Relaxed structures: W4S5Se3

The amount of In in W4S5Se3 was varied, by putting it in place of one W atom (site 3 of 4) in cells of 24 and 12 atoms. In each cell the atoms and the lattice relaxed.

W4S5Se3 (Pm), relaxed in PBE+D3(BJ) (VASP):
{"group": "Pm", "cell": {"a": 5.54, "b": 3.2, "c": 12.386, "beta": 90.02}, "sites": [["S", "1a", 0.3278, 0, 0.1248], ["S", "1a", 0.6617, 0, 0.6297], ["S", "1b", 0.1624, 0.5, 0.8798], ["S", "1b", 0.1628, 0.5, 0.6274], ["S", "1b", 0.829, 0.5, 0.1251], ["Se", "1a", 0.3288, 0, 0.3893], ["Se", "1a", 0.6623, 0, 0.8932], ["Se", "1b", 0.8284, 0.5, 0.3892], ["W", "1a", 0.3263, 0, 0.7539], ["W", "1a", 0.6617, 0, 0.2496], ["W", "1b", 0.1621, 0.5, 0.2498], ["W", "1b", 0.8317, 0.5, 0.7538]]}

In substituting for W (site 3 of 4) in W4S5Se3 (Pm), 12.5% In, spin-polarized, relaxed in PBE+D3(BJ) (VASP):
24
Lattice="-5.6411 -3.2606 0.02 5.6438 -3.2558 -0.02 0.0535 3.2582 12.3254" pbc="T T T"
S -0.889 -4.995 1.475
S -3.909 -3.26 1.478
S -0.89 -1.523 1.475
S 1.865 -3.257 1.583
In -1.898 -3.259 2.984
W 0.92 -4.911 3.07
W 3.781 -3.257 3.057
W 0.918 -1.604 3.07
Se 1.88 -3.257 4.75
Se 4.738 -1.695 4.832
Se 1.799 0.001 4.845
Se -0.904 -1.562 4.852
S -1.874 -3.259 7.798
S -4.689 -1.63 7.773
S 0.953 -1.63 7.753
S -1.876 -0.001 7.797
W -0.907 -1.629 9.308
W -3.765 -0.002 9.321
W 1.876 0.001 9.297
W -0.908 1.628 9.308
S 0.961 -1.628 10.842
S 0.959 1.629 10.842
Se -1.861 -0.001 11.018
Se 3.781 0.002 10.995

In substituting for W (site 3 of 4) in W4S5Se3 (Pm), 25% In, relaxed in PBE+D3(BJ) (VASP):
12
Lattice="0.0014 -3.2579 0 -5.832 -0.0024 -0.0114 -0.129 0 -12.3692" pbc="T T T"
S -1.047 -1.629 -10.885
S -4.21 -0.002 -10.927
W -5.008 -1.631 -9.385
In -2.101 -0.001 -9.305
Se -4.12 -0.002 -7.621
Se -0.887 -1.629 -7.426
S -4.892 -1.631 -4.551
S -1.991 -0.001 -4.51
W -0.98 -1.629 -3.016
W -3.943 -0.002 -3.017
S -4.906 -1.631 -1.498
Se -1.989 -0.001 -1.331
